Relaxed structures: ScIn2Ga2N5

In ScIn2Ga2N5, every Sc atom was replaced by Y or Lu. Each began in the structure of ScIn2Ga2N5, and the atoms and the lattice relaxed within its symmetry.

ScIn2Ga2N5 (Imm2), relaxed in r2SCAN (our DFT code):
{"group": "Imm2", "cell": {"a": 3.366, "b": 3.372, "c": 23.939}, "sites": [["Ga", "2b", 0, 0.5, 0.0001], ["Ga", "2b", 0, 0.5, 0.1984], ["In", "2b", 0, 0.5, 0.5993], ["In", "2b", 0, 0.5, 0.7975], ["N", "2a", 0, 0, 0.155], ["N", "2a", 0, 0, 0.3535], ["N", "2a", 0, 0, 0.544], ["N", "2a", 0, 0, 0.742], ["N", "2a", 0, 0, 0.9559], ["Sc", "2b", 0, 0.5, 0.4043]]}

ScIn2Ga2N5 (Imm2), relaxed in LDA (VASP):
{"group": "Imm2", "cell": {"a": 3.331, "b": 3.339, "c": 23.688}, "sites": [["Ga", "2b", 0, 0.5, 0.1985], ["Ga", "2b", 0, 0.5, 0.9998], ["In", "2b", 0, 0.5, 0.5992], ["In", "2b", 0, 0.5, 0.7977], ["N", "2a", 0, 0, 0.1551], ["N", "2a", 0, 0, 0.3536], ["N", "2a", 0, 0, 0.5439], ["N", "2a", 0, 0, 0.7421], ["N", "2a", 0, 0, 0.9558], ["Sc", "2b", 0, 0.5, 0.4042]]}

ScIn2Ga2N5 (Imm2), relaxed in BEEF-vdW (VASP):
{"group": "Imm2", "cell": {"a": 3.412, "b": 3.417, "c": 24.266}, "sites": [["Ga", "2b", 0, 0.5, 0.1986], ["Ga", "2b", 0, 0.5, 0.9995], ["In", "2b", 0, 0.5, 0.5992], ["In", "2b", 0, 0.5, 0.7981], ["N", "2a", 0, 0, 0.1549], ["N", "2a", 0, 0, 0.3542], ["N", "2a", 0, 0, 0.5438], ["N", "2a", 0, 0, 0.7425], ["N", "2a", 0, 0, 0.955], ["Sc", "2b", 0, 0.5, 0.4042]]}

ScIn2Ga2N5 (Imm2), relaxed in HSE06 (our DFT code):
{"group": "Imm2", "cell": {"a": 3.363, "b": 3.368, "c": 23.883}, "sites": [["Ga", "2b", 0, 0.5, 0.0002], ["Ga", "2b", 0, 0.5, 0.1984], ["In", "2b", 0, 0.5, 0.5994], ["In", "2b", 0, 0.5, 0.7975], ["N", "2a", 0, 0, 0.1548], ["N", "2a", 0, 0, 0.3533], ["N", "2a", 0, 0, 0.5444], ["N", "2a", 0, 0, 0.7423], ["N", "2a", 0, 0, 0.9557], ["Sc", "2b", 0, 0.5, 0.4041]]}

YIn2Ga2N5 (Imm2), relaxed in PBEsol (our DFT code):
{"group": "Imm2", "cell": {"a": 3.417, "b": 3.425, "c": 24.203}, "sites": [["Ga", "2a", 0, 0, 0.0051], ["Ga", "2a", 0, 0, 0.1968], ["In", "2a", 0, 0, 0.601], ["In", "2a", 0, 0, 0.7925], ["N", "2b", 0, 0.5, 0.1549], ["N", "2b", 0, 0.5, 0.3468], ["N", "2b", 0, 0.5, 0.5476], ["N", "2b", 0, 0.5, 0.7389], ["N", "2b", 0, 0.5, 0.9623], ["Y", "2a", 0, 0, 0.4041]]}

YIn2Ga2N5 (Imm2), relaxed in BEEF-vdW (VASP):
{"group": "Imm2", "cell": {"a": 3.47, "b": 3.476, "c": 24.615}, "sites": [["Ga", "2a", 0, 0, 0.0047], ["Ga", "2a", 0, 0, 0.1969], ["In", "2a", 0, 0, 0.6009], ["In", "2a", 0, 0, 0.7931], ["N", "2b", 0, 0.5, 0.1548], ["N", "2b", 0, 0.5, 0.3475], ["N", "2b", 0, 0.5, 0.5474], ["N", "2b", 0, 0.5, 0.7392], ["N", "2b", 0, 0.5, 0.9614], ["Y", "2a", 0, 0, 0.4041]]}

YIn2Ga2N5 (Imm2), relaxed in HSE06 (our DFT code):
{"group": "Imm2", "cell": {"a": 3.42, "b": 3.426, "c": 24.236}, "sites": [["Ga", "2b", 0, 0.5, 0.0055], ["Ga", "2b", 0, 0.5, 0.1967], ["In", "2b", 0, 0.5, 0.6012], ["In", "2b", 0, 0.5, 0.7922], ["N", "2a", 0, 0, 0.1547], ["N", "2a", 0, 0, 0.3464], ["N", "2a", 0, 0, 0.5481], ["N", "2a", 0, 0, 0.7389], ["N", "2a", 0, 0, 0.9623], ["Y", "2b", 0, 0.5, 0.404]]}

LuIn2Ga2N5 (Imm2), relaxed in PBEsol (our DFT code):
{"group": "Imm2", "cell": {"a": 3.396, "b": 3.404, "c": 24.059}, "sites": [["Ga", "2b", 0, 0.5, 0.003], ["Ga", "2b", 0, 0.5, 0.1975], ["In", "2b", 0, 0.5, 0.6003], ["In", "2b", 0, 0.5, 0.7946], ["Lu", "2b", 0, 0.5, 0.4041], ["N", "2a", 0, 0, 0.155], ["N", "2a", 0, 0, 0.3495], ["N", "2a", 0, 0, 0.5462], ["N", "2a", 0, 0, 0.7402], ["N", "2a", 0, 0, 0.9596]]}

LuIn2Ga2N5 (Imm2), relaxed in LDA (VASP):
{"group": "Imm2", "cell": {"a": 3.366, "b": 3.376, "c": 23.887}, "sites": [["Ga", "2b", 0, 0.5, 0.0031], ["Ga", "2b", 0, 0.5, 0.1974], ["In", "2b", 0, 0.5, 0.6004], ["In", "2b", 0, 0.5, 0.7944], ["Lu", "2b", 0, 0.5, 0.4041], ["N", "2a", 0, 0, 0.1551], ["N", "2a", 0, 0, 0.3493], ["N", "2a", 0, 0, 0.5462], ["N", "2a", 0, 0, 0.74], ["N", "2a", 0, 0, 0.96]]}

LuIn2Ga2N5 (Imm2), relaxed in BEEF-vdW (VASP):
{"group": "Imm2", "cell": {"a": 3.453, "b": 3.459, "c": 24.493}, "sites": [["Ga", "2a", 0, 0, 0.0031], ["Ga", "2a", 0, 0, 0.1975], ["In", "2a", 0, 0, 0.6004], ["In", "2a", 0, 0, 0.7946], ["Lu", "2a", 0, 0, 0.404], ["N", "2b", 0, 0.5, 0.1549], ["N", "2b", 0, 0.5, 0.3495], ["N", "2b", 0, 0.5, 0.5463], ["N", "2b", 0, 0.5, 0.7403], ["N", "2b", 0, 0.5, 0.9594]]}

LuIn2Ga2N5 (Imm2), relaxed in HSE06 (our DFT code):
{"group": "Imm2", "cell": {"a": 3.403, "b": 3.409, "c": 24.113}, "sites": [["Ga", "2a", 0, 0, 0.0038], ["Ga", "2a", 0, 0, 0.1973], ["In", "2a", 0, 0, 0.6006], ["In", "2a", 0, 0, 0.7939], ["Lu", "2a", 0, 0, 0.404], ["N", "2b", 0, 0.5, 0.1547], ["N", "2b", 0, 0.5, 0.3485], ["N", "2b", 0, 0.5, 0.5469], ["N", "2b", 0, 0.5, 0.74], ["N", "2b", 0, 0.5, 0.9602]]}

YIn2Ga2N5 (Imm2), held on the lattice of ScIn2Ga2N5, relaxed in r2SCAN (our DFT code):
{"group": "Imm2", "cell": {"a": 3.366, "b": 3.372, "c": 23.939}, "sites": [["Ga", "2a", 0, 0, 0.0055], ["Ga", "2a", 0, 0, 0.1966], ["In", "2a", 0, 0, 0.6011], ["In", "2a", 0, 0, 0.7921], ["N", "2b", 0, 0.5, 0.1551], ["N", "2b", 0, 0.5, 0.3463], ["N", "2b", 0, 0.5, 0.5476], ["N", "2b", 0, 0.5, 0.7383], ["N", "2b", 0, 0.5, 0.9631], ["Y", "2a", 0, 0, 0.4043]]}

YIn2Ga2N5 (Imm2), held on the lattice of ScIn2Ga2N5, relaxed in PBEsol (our DFT code):
{"group": "Imm2", "cell": {"a": 3.359, "b": 3.366, "c": 23.864}, "sites": [["Ga", "2a", 0, 0, 0.0052], ["Ga", "2a", 0, 0, 0.1967], ["In", "2a", 0, 0, 0.601], ["In", "2a", 0, 0, 0.7924], ["N", "2b", 0, 0.5, 0.155], ["N", "2b", 0, 0.5, 0.3466], ["N", "2b", 0, 0.5, 0.5475], ["N", "2b", 0, 0.5, 0.7386], ["N", "2b", 0, 0.5, 0.9627], ["Y", "2a", 0, 0, 0.4042]]}

YIn2Ga2N5 (Imm2), held on the lattice of ScIn2Ga2N5, relaxed in BEEF-vdW (VASP):
{"group": "Imm2", "cell": {"a": 3.412, "b": 3.417, "c": 24.265}, "sites": [["Ga", "2b", 0, 0.5, 0.0048], ["Ga", "2b", 0, 0.5, 0.1969], ["In", "2b", 0, 0.5, 0.6009], ["In", "2b", 0, 0.5, 0.7929], ["N", "2a", 0, 0, 0.1549], ["N", "2a", 0, 0, 0.3473], ["N", "2a", 0, 0, 0.5473], ["N", "2a", 0, 0, 0.739], ["N", "2a", 0, 0, 0.9619], ["Y", "2b", 0, 0.5, 0.4042]]}

YIn2Ga2N5 (Imm2), held on the lattice of ScIn2Ga2N5, relaxed in HSE06 (our DFT code):
{"group": "Imm2", "cell": {"a": 3.363, "b": 3.368, "c": 23.882}, "sites": [["Ga", "2b", 0, 0.5, 0.0056], ["Ga", "2b", 0, 0.5, 0.1967], ["In", "2b", 0, 0.5, 0.6012], ["In", "2b", 0, 0.5, 0.7921], ["N", "2a", 0, 0, 0.1548], ["N", "2a", 0, 0, 0.3463], ["N", "2a", 0, 0, 0.5479], ["N", "2a", 0, 0, 0.7386], ["N", "2a", 0, 0, 0.9627], ["Y", "2b", 0, 0.5, 0.4042]]}
